Relaxed structures: Ni3S4

One point defect at a time was put into Ni3S4: S vacancy; S interstitial. The perfect cell has 28 atoms. Its lattice was held, and the atoms relaxed.

Ni3S4 (Fd-3m), relaxed in PBE (VASP):
{"group": "Fd-3m", "origin": 2, "cell": {"a": 9.457}, "sites": [["Ni", "8b", 0.125, 0.125, 0.625], ["Ni", "16c", 0, 0, 0], ["S", "32e", 0.0086, 0.0086, 0.2414]]}

A neutral S vacancy in Ni3S4 (Fd-3m), 28-atom cell, relaxed in PBE (VASP):
27
Lattice="0 4.7286 -4.7286 0 4.7286 4.7286 9.4573 0 0" pbc="T T T"
S 1.285 3.472 -3.442
S 1.285 1.287 -1.256
S 3.478 3.461 -1.268
S 6.019 6.015 -1.261
S 8.339 3.544 -1.185
Ni 1.171 3.559 -1.17
Ni 8.227 5.813 -1.18
S 1.024 5.86 -1.086
Ni 4.737 4.723 -0.006
Ni 0.255 0.288 0.288
S 5.871 8.346 1.026
S 3.638 1.083 1.083
Ni 8.227 3.548 1.084
S 1.024 3.642 1.131
S 8.35 5.807 1.078
Ni 5.919 1.189 1.189
Ni 1.187 5.918 1.189
Ni 3.567 8.258 1.165
S 8.194 1.34 1.34
S 6.019 3.468 1.286
S 3.469 5.98 1.252
Ni 2.33 2.332 2.332
Ni 7.067 7.064 2.335
Ni 5.817 3.504 3.504
Ni 3.567 5.893 3.529
S 3.541 3.602 3.602
S 5.871 5.755 3.618

A neutral S interstitial in Ni3S4 (Fd-3m), 28-atom cell, relaxed in PBE (VASP):
29
Lattice="0 4.7286 -4.7286 0 4.7286 4.7286 9.4573 0 0" pbc="T T T"
Ni 0.042 4.755 -4.638
Ni 3.542 3.585 -3.413
S 8.208 6.001 -3.425
S 1.228 3.453 -3.328
Ni 2.063 6.701 -2.565
Ni 7.114 2.445 -2.425
S 5.992 6.092 -1.269
S 1.335 1.226 -1.222
Ni 3.678 1.342 -1.203
S 8.311 8.202 -1.224
S 5.956 1.223 -1.101
Ni 1.138 3.465 -1.099
S 3.473 3.578 -1.136
S 8.325 3.621 -1.088
Ni 8.221 5.898 -1.14
S 0.948 5.655 -1.046
S 2.819 7.676 -0.753
Ni 4.82 4.824 0.026
S 3.652 1.052 1.02
S 5.802 8.411 1.043
S 1.094 3.584 1.123
S 8.362 5.842 1.132
Ni 5.939 1.227 1.175
S 6.12 3.507 1.188
Ni 8.327 3.552 1.196
Ni 1.185 5.885 1.241
S 3.493 6.093 1.269
S 4.024 4.009 2.874
Ni 6.09 3.668 3.5
